Relaxed structures: SnS2

In SnS2, one S atom in 16 was replaced by P, As or Se. All runs used one cell of 24 atoms, in which the atoms and the lattice relaxed.

SnS2 (I41/amd), relaxed in r2SCAN (VASP):
{"group": "I4_1/amd", "origin": 2, "cell": {"a": 7.372, "c": 10.415}, "sites": [["S", "16h", 0, 0.006, 0.7528], ["Sn", "8c", 0, 0, 0]]}

P substituting for S in SnS2 (I41/amd), 1 in 16, spin-polarized, relaxed in PBEsol (VASP):
24
Lattice="-5.2047 -5.2047 0 -5.1605 5.1605 -0.0623 -0.0624 0.0624 -10.3961" pbc="T T T"
S -6.519 1.315 -9.184
Sn -6.549 -1.258 -9.132
S -3.973 -1.231 -9.133
Sn -3.946 1.344 -9.132
S -1.363 1.363 -9.08
S -3.915 3.915 -9.138
S -6.57 -1.252 -6.581
S -3.952 1.366 -6.581
Sn -3.935 3.935 -6.56
S -3.965 -3.874 -6.48
S -1.33 -1.24 -6.48
Sn -1.366 1.366 -6.518
S -3.869 3.869 -3.995
S -3.899 -1.306 -3.857
Sn -9.086 1.279 -3.933
S -6.517 1.312 -3.937
P -1.302 1.302 -3.924
Sn -6.484 3.881 -3.933
Sn -6.462 1.257 -1.353
S -6.444 -1.327 -1.32
Sn -3.87 -1.334 -1.297
S -3.878 1.24 -1.32
S -9.017 1.26 -1.347
S -6.465 3.813 -1.347

P substituting for S in SnS2 (I41/amd), 1 in 16, spin-polarized, relaxed in LDA (CP2K) (doubtful):
24
Lattice="-5.1642 -5.1642 0 -5.0603 5.0603 -0.0418 -0.0412 0.0412 -10.2879" pbc="T T T"
S -6.418 1.254 -9.065
Sn -6.444 -1.3 -9.018
S -3.888 -1.276 -9.019
Sn -3.864 1.28 -9.018
S -1.301 1.301 -8.985
S -3.834 3.834 -9.029
S -6.454 -1.29 -6.488
S -8.949 1.201 -6.475
S -3.874 1.29 -6.488
S -6.366 3.785 -6.475
Sn -3.836 3.836 -6.472
Sn -1.307 1.307 -6.435
S -6.406 1.242 -3.886
P -1.291 1.291 -3.881
S -3.776 3.776 -3.917
Sn -3.896 -3.826 -3.849
S -3.88 -1.284 -3.826
Sn -1.338 -1.268 -3.849
S -6.375 -1.352 -1.297
Sn -3.828 -1.336 -1.272
S -8.899 1.186 -1.318
Sn -6.37 1.206 -1.32
S -3.812 1.211 -1.297
S -6.35 3.735 -1.318

As substituting for S in SnS2 (I41/amd), 1 in 16, spin-polarized, relaxed in LDA (CP2K):
24
Lattice="-5.1394 -5.1394 0 -5.0605 5.0605 -0.0362 -0.0358 0.0358 -10.3446" pbc="T T T"
Sn -6.413 -1.296 -9.066
S -3.858 -1.281 -9.088
S -6.395 1.256 -9.123
Sn -3.843 1.274 -9.066
S -3.828 3.828 -9.092
S -1.29 1.29 -8.997
S -6.431 -1.248 -6.543
S -8.927 1.223 -6.49
S -3.891 1.291 -6.543
S -6.362 3.787 -6.49
Sn -3.833 3.833 -6.54
Sn -1.317 1.317 -6.425
S -3.863 -1.276 -3.859
Sn -8.908 1.225 -3.923
S -6.374 1.234 -3.892
Sn -6.364 3.769 -3.923
S -3.756 3.756 -3.949
As -1.414 1.414 -3.794
S -6.355 -1.342 -1.296
Sn -3.81 -1.329 -1.288
S -8.879 1.192 -1.342
Sn -6.351 1.212 -1.309
S -3.798 1.215 -1.296
S -6.332 3.739 -1.342

Se substituting for S in SnS2 (I41/amd), 1 in 16, relaxed in PBEsol (VASP):
24
Lattice="-5.2061 -5.2061 0 -5.1862 5.1862 -0.0202 -0.0202 0.0202 -10.3747" pbc="T T T"
Sn -6.515 -1.291 -9.094
S -3.937 -1.269 -9.104
S -6.489 1.283 -9.114
Sn -3.915 1.309 -9.094
S -1.334 1.334 -9.073
S -3.885 3.885 -9.087
S -3.943 -3.914 -6.466
S -6.539 -1.309 -6.532
S -1.292 -1.263 -6.466
S -3.897 1.333 -6.532
Sn -1.318 1.318 -6.507
Sn -3.908 3.908 -6.516
S -3.875 -1.332 -3.87
Sn -9.081 1.287 -3.907
S -6.509 1.303 -3.891
Sn -6.493 3.875 -3.907
S -3.917 3.917 -3.939
Se -1.375 1.375 -3.82
S -6.463 -1.295 -1.29
Sn -3.886 -1.32 -1.296
S -9.051 1.293 -1.329
Sn -6.485 1.279 -1.309
S -3.911 1.257 -1.29
S -6.499 3.845 -1.329

Se substituting for S in SnS2 (I41/amd), 1 in 16, relaxed in LDA (CP2K):
24
Lattice="-5.1461 -5.1461 0 -5.1272 5.1272 -0.0191 -0.0191 0.0191 -10.2519" pbc="T T T"
Sn -6.44 -1.277 -8.984
S -3.882 -1.264 -8.985
S -6.423 1.277 -8.996
Sn -3.869 1.294 -8.984
S -1.309 1.309 -8.974
S -3.85 3.85 -8.989
S -3.887 -3.86 -6.401
S -6.454 -1.285 -6.444
S -1.286 -1.259 -6.401
S -3.861 1.308 -6.444
Sn -1.301 1.301 -6.427
Sn -3.863 3.863 -6.439
Sn -8.979 1.273 -3.861
S -6.426 1.28 -3.855
Sn -6.419 3.833 -3.861
S -3.864 3.864 -3.883
S -3.839 -1.307 -3.833
Se -1.364 1.364 -3.768
S -6.398 -1.288 -1.282
Sn -3.841 -1.305 -1.279
S -8.956 1.269 -1.302
Sn -6.412 1.266 -1.294
S -3.858 1.252 -1.282
S -6.416 3.81 -1.302
